Relaxed structures: BaSi2

In BaSi2, a fraction x of the Ba atoms was replaced by Sr. Every composition used one cell of 12 atoms with 4 of these sites, and the atoms and the lattice relaxed.

BaSi2 (P4332), relaxed in PBE (our DFT code):
{"group": "P4_332", "cell": {"a": 6.748}, "sites": [["Ba", "4a", 0.125, 0.125, 0.125], ["Si", "8c", 0.0815, 0.5815, 0.9185]]}

BaSi2 (P4332), relaxed in PBEsol (Quantum ESPRESSO):
{"group": "P4_332", "cell": {"a": 6.668}, "sites": [["Ba", "4a", 0.125, 0.125, 0.125], ["Si", "8c", 0.0816, 0.5816, 0.9184]]}

Ba3SrSi8 (R32), relaxed in PBE (our DFT code):
{"group": "R32", "cell": {"a": 9.457, "c": 11.651}, "sites": [["Ba", "9d", 0, 0.7507, 0], ["Si", "6c", 0, 0, 0.2121], ["Si", "18f", 0.0507, 0.4455, 0.9018], ["Sr", "3b", 0, 0, 0.5]]}

Ba3SrSi8 (R32), relaxed in r2SCAN+rVV10 (our DFT code):
{"group": "R32", "cell": {"a": 9.408, "c": 11.594}, "sites": [["Ba", "9d", 0, 0.751, 0], ["Si", "6c", 0, 0, 0.2128], ["Si", "18f", 0.051, 0.4451, 0.9021], ["Sr", "3b", 0, 0, 0.5]]}

BaSrSi4 (C2221), relaxed in PBE (our DFT code):
{"group": "C222_1", "cell": {"a": 9.376, "b": 9.456, "c": 6.645}, "sites": [["Ba", "4b", 0, 0.1244, 0.25], ["Si", "8c", 0.1268, 0.2092, 0.7914], ["Si", "8c", 0.2012, 0.3772, 0.047], ["Sr", "4a", 0.125, 0.5, 0.5]]}

BaSrSi4 (C2221), relaxed in r2SCAN+rVV10 (our DFT code):
{"group": "C222_1", "cell": {"a": 9.326, "b": 9.406, "c": 6.611}, "sites": [["Ba", "4b", 0, 0.1242, 0.25], ["Si", "8c", 0.1268, 0.2098, 0.7911], ["Si", "8c", 0.2017, 0.3771, 0.0467], ["Sr", "4a", 0.1251, 0.5, 0.5]]}

BaSr3Si8 (R32), relaxed in r2SCAN+rVV10 (our DFT code):
{"group": "R32", "cell": {"a": 9.316, "c": 11.325}, "sites": [["Ba", "3b", 0, 0, 0.5], ["Si", "6c", 0, 0, 0.1999], ["Si", "18f", 0.0562, 0.4477, 0.9015], ["Sr", "9d", 0, 0.7499, 0]]}

SrSi2 (P4332), relaxed in PBE (our DFT code):
{"group": "P4_332", "cell": {"a": 6.558}, "sites": [["Si", "8c", 0.0778, 0.5778, 0.9222], ["Sr", "4a", 0.125, 0.125, 0.125]]}

SrSi2 (P4332), relaxed in r2SCAN+rVV10 (our DFT code):
{"group": "P4_332", "cell": {"a": 6.52}, "sites": [["Si", "8c", 0.0783, 0.5783, 0.9217], ["Sr", "4a", 0.125, 0.125, 0.125]]}
